Relaxed structures: Mn3Co

In Mn3Co, a fraction x of the Co atoms was replaced by Pt. Every composition used one cell of 12 atoms with 3 of these sites, and the atoms and the lattice relaxed.

Mn3Pt (R-3m), spin-polarized, relaxed in PBEsol:
{"group": "R-3m", "cell": {"a": 5.081, "c": 6.22}, "sites": [["Mn", "9e", 0, 0.5, 0], ["Pt", "3a", 0, 0, 0]]}
